Relaxed structures: MnAgIn2Se4

One point defect at a time was put into MnAgIn2Se4: In vacancy; Ag-on-In antisite. The perfect cell has 32 atoms. Its lattice was held, and the atoms relaxed.

MnAgIn2Se4 (I-42m), spin-polarized, relaxed in r2SCAN+rVV10:
{"group": "I-42m", "cell": {"a": 6.236, "c": 11.485}, "sites": [["Ag", "2a", 0, 0, 0], ["In", "4d", 0, 0.5, 0.25], ["Mn", "2b", 0, 0, 0.5], ["Se", "8i", 0.2409, 0.2409, 0.3814]]}

A neutral In vacancy in MnAgIn2Se4 (I-42m), 32-atom cell, spin-polarized, relaxed in r2SCAN:
{"group": "I-4", "cell": {"a": 8.833, "c": 23.319}, "sites": [["Ag", "8g", 0.2359, 0.7476, 0.3813], ["In", "2a", 0, 0, 0], ["In", "2c", 0, 0.5, 0.25], ["In", "2d", 0, 0.5, 0.75], ["In", "4e", 0, 0, 0.2529], ["In", "4f", 0, 0.5, 0.0103], ["Mn", "8g", 0.2442, 0.2546, 0.3792], ["Se", "8g", 0.0062, 0.2524, 0.9374], ["Se", "8g", 0.0067, 0.7536, 0.1865], ["Se", "8g", 0.0088, 0.7484, 0.6835], ["Se", "8g", 0.0148, 0.2417, 0.4406]]}

A neutral In vacancy in MnAgIn2Se4 (I-42m), 32-atom cell, spin-polarized, relaxed in PBEsol:
{"group": "I-4", "cell": {"a": 8.613, "c": 23.405}, "sites": [["Ag", "8g", 0.2341, 0.7474, 0.3805], ["In", "2a", 0, 0, 0], ["In", "2c", 0, 0.5, 0.25], ["In", "2d", 0, 0.5, 0.75], ["In", "4e", 0, 0, 0.2522], ["In", "4f", 0, 0.5, 0.0104], ["Mn", "8g", 0.2436, 0.2539, 0.3796], ["Se", "8g", 0.0052, 0.2539, 0.9359], ["Se", "8g", 0.0074, 0.7525, 0.184], ["Se", "8g", 0.009, 0.7487, 0.6818], ["Se", "8g", 0.0154, 0.2341, 0.4408]]}

A neutral In vacancy in MnAgIn2Se4 (I-42m), 32-atom cell, spin-polarized, relaxed in r2SCAN+rVV10:
{"group": "I-4", "cell": {"a": 8.818, "c": 22.971}, "sites": [["Ag", "8g", 0.2339, 0.7479, 0.3817], ["In", "2a", 0, 0, 0], ["In", "2c", 0, 0.5, 0.25], ["In", "2d", 0, 0.5, 0.75], ["In", "4e", 0, 0, 0.2525], ["In", "4f", 0, 0.5, 0.0102], ["Mn", "8g", 0.2431, 0.2538, 0.3797], ["Se", "8g", 0.0056, 0.2523, 0.9367], ["Se", "8g", 0.0065, 0.7528, 0.1857], ["Se", "8g", 0.0083, 0.7486, 0.6832], ["Se", "8g", 0.0148, 0.2388, 0.4423]]}

A neutral Ag-on-In antisite in MnAgIn2Se4 (I-42m), 32-atom cell, spin-polarized, relaxed in r2SCAN:
{"group": "I-4", "cell": {"a": 8.833, "c": 23.319}, "sites": [["Ag", "2b", 0, 0, 0.5], ["Ag", "8g", 0.2462, 0.7463, 0.3764], ["In", "2a", 0, 0, 0], ["In", "2c", 0, 0.5, 0.25], ["In", "2d", 0, 0.5, 0.75], ["In", "4e", 0, 0, 0.2526], ["In", "4f", 0, 0.5, 0.0058], ["Mn", "8g", 0.2481, 0.2518, 0.3774], ["Se", "8g", 0.0071, 0.254, 0.937], ["Se", "8g", 0.0087, 0.7507, 0.6837], ["Se", "8g", 0.0096, 0.2514, 0.4354], ["Se", "8g", 0.0103, 0.7568, 0.1861]]}

A neutral Ag-on-In antisite in MnAgIn2Se4 (I-42m), 32-atom cell, spin-polarized, relaxed in PBEsol:
{"group": "I-4", "cell": {"a": 8.613, "c": 23.405}, "sites": [["Ag", "2b", 0, 0, 0.5], ["Ag", "8g", 0.2455, 0.2539, 0.1243], ["In", "2a", 0, 0, 0], ["In", "2c", 0, 0.5, 0.25], ["In", "2d", 0, 0.5, 0.75], ["In", "4e", 0, 0, 0.2523], ["In", "4f", 0, 0.5, 0.0062], ["Mn", "8g", 0.2487, 0.2509, 0.3779], ["Se", "8g", 0.0066, 0.2545, 0.9352], ["Se", "8g", 0.0094, 0.7493, 0.6819], ["Se", "8g", 0.0096, 0.2462, 0.4345], ["Se", "8g", 0.0124, 0.7548, 0.1841]]}

A neutral Ag-on-In antisite in MnAgIn2Se4 (I-42m), 32-atom cell, spin-polarized, relaxed in r2SCAN+rVV10:
{"group": "I-4", "cell": {"a": 8.818, "c": 22.971}, "sites": [["Ag", "2b", 0, 0, 0.5], ["Ag", "8g", 0.2457, 0.2536, 0.1238], ["In", "2a", 0, 0, 0], ["In", "2c", 0, 0.5, 0.25], ["In", "2d", 0, 0.5, 0.75], ["In", "4e", 0, 0, 0.2529], ["In", "4f", 0, 0.5, 0.0058], ["Mn", "8g", 0.2482, 0.2515, 0.3775], ["Se", "8g", 0.0065, 0.254, 0.9366], ["Se", "8g", 0.0082, 0.75, 0.6833], ["Se", "8g", 0.0091, 0.2507, 0.4353], ["Se", "8g", 0.0104, 0.7566, 0.186]]}
